Relaxed structures: Y2Sc2InN5

In Y2Sc2InN5, every In atom was replaced by B or Ga. Each began in the structure of Y2Sc2InN5, and the atoms and the lattice relaxed within its symmetry.

Y2Sc2GaN5 (I4/mmm), held on the lattice of Y2Sc2InN5, relaxed in PBE (VASP):
{"group": "I4/mmm", "cell": {"a": 3.361, "c": 23.423}, "sites": [["Ga", "2a", 0, 0, 0], ["N", "2b", 0, 0, 0.5], ["N", "4e", 0, 0, 0.0896], ["N", "4e", 0, 0, 0.3065], ["Sc", "4e", 0, 0, 0.4103], ["Y", "4e", 0, 0, 0.1937]]}
